Relaxed structures: La5Ga2Sn

One point defect at a time was put into La5Ga2Sn: La-on-Ga antisite; Ga-on-Sn antisite; La vacancy (14-fold site). The perfect cell has 32 atoms. Its lattice was held, and the atoms relaxed.

A neutral La-on-Ga antisite in La5Ga2Sn (I4/mcm), 32-atom cell, relaxed in r2SCAN:
{"group": "Amm2", "cell": {"a": 13.593, "b": 12.109, "c": 12.109}, "sites": [["Ga", "2a", 0, 0, 0.1216], ["Ga", "2a", 0, 0, 0.8683], ["Ga", "2b", 0.5, 0, 0.3815], ["Ga", "4d", 0, 0.1237, 0.4977], ["Ga", "4e", 0.5, 0.1127, 0.9932], ["La", "2b", 0.5, 0, 0.6648], ["La", "4c", 0.1439, 0, 0.3304], ["La", "4c", 0.1482, 0, 0.6644], ["La", "4c", 0.3322, 0, 0.839], ["La", "4c", 0.3536, 0, 0.1654], ["La", "4d", 0, 0.2493, 0.7431], ["La", "4e", 0.5, 0.2467, 0.7635], ["La", "8f", 0.144, 0.1718, 0.995], ["La", "8f", 0.3554, 0.1781, 0.5003], ["Sn", "8f", 0.2491, 0.246, 0.2472]]}

A neutral La-on-Ga antisite in La5Ga2Sn (I4/mcm), 32-atom cell, relaxed in PBEsol:
{"group": "Amm2", "cell": {"a": 13.661, "b": 11.719, "c": 11.719}, "sites": [["Ga", "2a", 0, 0, 0.1143], ["Ga", "2a", 0, 0, 0.8752], ["Ga", "2b", 0.5, 0, 0.3859], ["Ga", "4d", 0, 0.1174, 0.4961], ["Ga", "4e", 0.5, 0.1136, 0.9936], ["La", "2b", 0.5, 0, 0.6649], ["La", "4c", 0.1448, 0, 0.3239], ["La", "4c", 0.1525, 0, 0.6666], ["La", "4c", 0.3325, 0, 0.8409], ["La", "4c", 0.3529, 0, 0.1693], ["La", "4d", 0, 0.2429, 0.7406], ["La", "4e", 0.5, 0.2469, 0.2649], ["La", "8f", 0.1463, 0.1765, 0.9952], ["La", "8f", 0.3529, 0.1768, 0.4997], ["Sn", "8f", 0.2495, 0.2469, 0.2471]]}

A neutral Ga-on-Sn antisite in La5Ga2Sn (I4/mcm), 32-atom cell, relaxed in r2SCAN:
{"group": "P422", "cell": {"a": 8.562, "c": 13.593}, "sites": [["Ga", "1a", 0, 0, 0], ["Ga", "8p", 0.1254, 0.3751, 0.7496], ["La", "2g", 0, 0, 0.2325], ["La", "2h", 0.5, 0.5, 0.25], ["La", "8p", 0.167, 0.3289, 0.103], ["La", "8p", 0.1684, 0.3281, 0.3952], ["Sn", "1b", 0, 0, 0.5], ["Sn", "1c", 0.5, 0.5, 0], ["Sn", "1d", 0.5, 0.5, 0.5]]}

A neutral Ga-on-Sn antisite in La5Ga2Sn (I4/mcm), 32-atom cell, relaxed in PBEsol:
{"group": "P422", "cell": {"a": 8.286, "c": 13.661}, "sites": [["Ga", "1a", 0, 0, 0], ["Ga", "8p", 0.1187, 0.3817, 0.748], ["La", "2g", 0, 0, 0.2263], ["La", "2h", 0.5, 0.5, 0.2491], ["La", "8p", 0.1697, 0.3259, 0.1019], ["La", "8p", 0.1722, 0.3236, 0.3982], ["Sn", "1b", 0, 0, 0.5], ["Sn", "1c", 0.5, 0.5, 0], ["Sn", "1d", 0.5, 0.5, 0.5]]}

A neutral La vacancy (14-fold site) in La5Ga2Sn (I4/mcm), 32-atom cell, relaxed in r2SCAN:
{"group": "P4/m", "cell": {"a": 8.562, "c": 13.593}, "sites": [["Ga", "4j", 0.1227, 0.4025, 0], ["Ga", "4k", 0.1219, 0.622, 0.5], ["La", "1b", 0, 0, 0.5], ["La", "1c", 0.5, 0.5, 0], ["La", "1d", 0.5, 0.5, 0.5], ["La", "8l", 0.1672, 0.6928, 0.1401], ["La", "8l", 0.1711, 0.332, 0.352], ["Sn", "2g", 0, 0, 0.2556], ["Sn", "2h", 0.5, 0.5, 0.2466]]}

A neutral La vacancy (14-fold site) in La5Ga2Sn (I4/mcm), 32-atom cell, relaxed in PBEsol:
{"group": "P4/m", "cell": {"a": 8.286, "c": 13.661}, "sites": [["Ga", "4j", 0.122, 0.4003, 0], ["Ga", "4k", 0.1186, 0.619, 0.5], ["La", "1b", 0, 0, 0.5], ["La", "1c", 0.5, 0.5, 0], ["La", "1d", 0.5, 0.5, 0.5], ["La", "8l", 0.1684, 0.6923, 0.142], ["La", "8l", 0.173, 0.3318, 0.3491], ["Sn", "2g", 0, 0, 0.2581], ["Sn", "2h", 0.5, 0.5, 0.2444]]}
